Relaxed structures: AgCl

In AgCl, one Cl atom in 16 was replaced by S or Br. All runs used one cell of 32 atoms, in which the atoms and the lattice relaxed.

S substituting for Cl in AgCl (Fm-3m), 1 in 16, relaxed in PBE (Quantum ESPRESSO):
32
Lattice="5.632 5.6225 5.5683 5.5683 -5.6225 5.632 5.6234 -5.5587 -5.6234" pbc="T T T"
Cl 5.628 -5.55 -2.799
Ag 8.365 -4.943 -2.772
Ag 6.25 -2.82 -2.772
Ag 8.364 -2.82 -0.658
Ag 8.427 -8.41 0.009
Ag 11.195 -5.607 0.024
Cl 8.392 -5.55 -0.036
Cl 5.627 -2.87 -0.035
Ag 2.773 -2.764 0.003
Ag 5.574 -0.001 0.019
Ag 11.201 0.016 -0.034
Cl 11.062 -2.794 0.109
Cl 8.363 -0.13 0.108
Cl 11.052 -8.416 0.163
Cl 2.779 -0.141 0.156
Ag 11.216 -2.788 2.734
Ag 8.404 0.019 2.734
Ag 8.426 -5.603 2.82
Cl 14.023 -3.044 2.769
Ag 5.589 -2.764 2.82
Cl 5.437 -0.141 2.814
Cl 8.147 2.826 2.762
Cl 11.053 -5.753 2.862
Cl 5.779 -5.413 2.885
Cl 8.399 -2.797 3.078
Cl 11.41 -2.786 5.383
Cl 8.339 0.21 5.382
Ag 8.443 -2.753 5.608
Ag 11.185 -0.021 5.608
S 8.753 -2.444 8.04
Ag 11.185 -2.753 8.35
Ag 8.45 -0.012 8.343

Br substituting for Cl in AgCl (Fm-3m), 1 in 16, relaxed in PBE (Quantum ESPRESSO):
{"group": "Im-3m", "cell": {"a": 11.251}, "sites": [["Ag", "8c", 0.25, 0.25, 0.25], ["Ag", "12d", 0, 0.25, 0.5], ["Ag", "12e", 0, 0, 0.2545], ["Br", "2a", 0, 0, 0], ["Cl", "6b", 0, 0, 0.5], ["Cl", "24h", 0, 0.2512, 0.2512]]}
